Computed properties of MgZnHg4S6 (Cm)

This crystal was built from MgHg2Se3 (Imm2) by replacing 50% of the Mg by Zn in an ordered pattern, then replacing Se by S.

How was it computed?
HSE06: hybrid DFT (VASP), gave the structure
r2SCAN: meta-GGA DFT (VASP), relaxed for itself
PET-OMat-S+D3(BJ): machine-learned potential, relaxed for itself

Computing times, on virtual CPUs of a shared Intel Xeon server
Method | k-points | One run
HSE06 (VASP) | 2×2×2 | 4.8 min on 4 CPUs
r2SCAN (VASP) | 4×4×4 | 4.1 min on 4 CPUs
PET-OMat-S+D3(BJ) | n/a | under 1 s on 1 CPU
One run is the wall time to compute the 12-atom cell from scratch, at fixed geometry with those k-points, plus any analysis of its bands, orbitals and charges, which differs between methods. Semilocal runs correct the energies, forces and stresses of HSE06 (VASP) for a coarse k-mesh, and a single run's time leaves them out.

Spin-orbit coupling is left out of the properties listed below, though the crystal holds Hg. The formation energy's elemental references include the S8 molecule. The HSE06 k-mesh is coarse, which can put its gap about 0.05 eV off.

Where are the atoms?
{"space_group": "Cm (No. 8)", "abc_angstrom": [7.095, 12.284, 7.097], "angles": [90, 109.36, 90], "sites": [["Zn", "2a", 0.9989, 0, 0.0017], ["Mg", "2a", 0.4992, 0, 0.4997], ["S", "2a", 0.3538, 0, 0.1316], ["S", "2a", 0.8667, 0, 0.6472], ["S", "4b", 0.3804, 0.3432, 0.1197], ["S", "4b", 0.3791, 0.1622, 0.621], ["Hg", "4b", 0.4983, 0.3377, 0.5025], ["Hg", "4b", 0.4968, 0.1654, 0.0027]]}

What does the calculation predict?
Method | Band gap (eV) | Formation energy (eV/atom) | Volume per atom (Å³) | Bulk modulus (GPa)
HSE06 | 1.35 | −0.551 | 24.32 | n/a
r2SCAN | 0.71 | −0.559 | 24.27 | n/a
PET-OMat-S+D3(BJ) | n/a | −0.516 | 24.05 | 59

In HSE06 the gap is direct; the valence edge is mainly S p and Hg d; the conduction edge is mainly Hg s and S s. PBEsol in the program VASP disagrees on the band gap, giving 0.31 eV.

What is known of its stability?
At 0 K, PET-OMat-S+D3(BJ) finds no imaginary vibration at the zone centre.